Relaxed structures: Ir2Si

In Ir2Si, every Ir atom was replaced by Co, Ru or Pt. Each began in the structure of Ir2Si, and the atoms and the lattice relaxed within its symmetry.

Ir2Si (Fm-3m), relaxed in PBEsol (Quantum ESPRESSO):
{"group": "Fm-3m", "cell": {"a": 5.595}, "sites": [["Ir", "8c", 0.25, 0.25, 0.25], ["Si", "4a", 0, 0, 0]]}

Ir2Si (Fm-3m), relaxed in TM (VASP):
{"group": "Fm-3m", "cell": {"a": 5.596}, "sites": [["Ir", "8c", 0.25, 0.25, 0.25], ["Si", "4a", 0, 0, 0]]}

Co2Si (Fm-3m), spin-polarized, relaxed in PBEsol (Quantum ESPRESSO):
{"group": "Fm-3m", "cell": {"a": 5.205}, "sites": [["Co", "8c", 0.25, 0.25, 0.25], ["Si", "4a", 0, 0, 0]]}

Co2Si (Fm-3m), spin-polarized, relaxed in LDA (our DFT code):
{"group": "Fm-3m", "cell": {"a": 5.16}, "sites": [["Co", "8c", 0.25, 0.25, 0.25], ["Si", "4a", 0, 0, 0]]}

Co2Si (Fm-3m), spin-polarized, relaxed in TM (VASP):
{"group": "Fm-3m", "cell": {"a": 5.214}, "sites": [["Co", "8c", 0.25, 0.25, 0.25], ["Si", "4a", 0, 0, 0]]}

Ru2Si (Fm-3m), relaxed in TM (VASP):
{"group": "Fm-3m", "cell": {"a": 5.582}, "sites": [["Ru", "8c", 0.25, 0.25, 0.25], ["Si", "4a", 0, 0, 0]]}

Pt2Si (Fm-3m), relaxed in TM (VASP):
{"group": "Fm-3m", "cell": {"a": 5.673}, "sites": [["Pt", "8c", 0.25, 0.25, 0.25], ["Si", "4a", 0, 0, 0]]}

Co2Si (Fm-3m), held on the lattice of Ir2Si, spin-polarized, relaxed in PBEsol (Quantum ESPRESSO):
{"group": "Fm-3m", "cell": {"a": 5.595}, "sites": [["Co", "8c", 0.25, 0.25, 0.25], ["Si", "4a", 0, 0, 0]]}

Co2Si (Fm-3m), held on the lattice of Ir2Si, spin-polarized, relaxed in LDA (our DFT code):
{"group": "Fm-3m", "cell": {"a": 5.564}, "sites": [["Co", "8c", 0.25, 0.25, 0.25], ["Si", "4a", 0, 0, 0]]}

Co2Si (Fm-3m), held on the lattice of Ir2Si, spin-polarized, relaxed in TM (VASP):
{"group": "Fm-3m", "cell": {"a": 5.596}, "sites": [["Co", "8c", 0.25, 0.25, 0.25], ["Si", "4a", 0, 0, 0]]}

Co2Si (Fm-3m), held on the lattice of Ir2Si, spin-polarized, relaxed in r2SCAN (our DFT code):
{"group": "Fm-3m", "cell": {"a": 5.61}, "sites": [["Co", "8c", 0.25, 0.25, 0.25], ["Si", "4a", 0, 0, 0]]}

Co2Si (Fm-3m), held on the lattice of Ir2Si, spin-polarized, relaxed in HSE06 (our DFT code) (doubtful):
{"group": "Fm-3m", "cell": {"a": 5.591}, "sites": [["Co", "8c", 0.25, 0.25, 0.25], ["Si", "4a", 0, 0, 0]]}
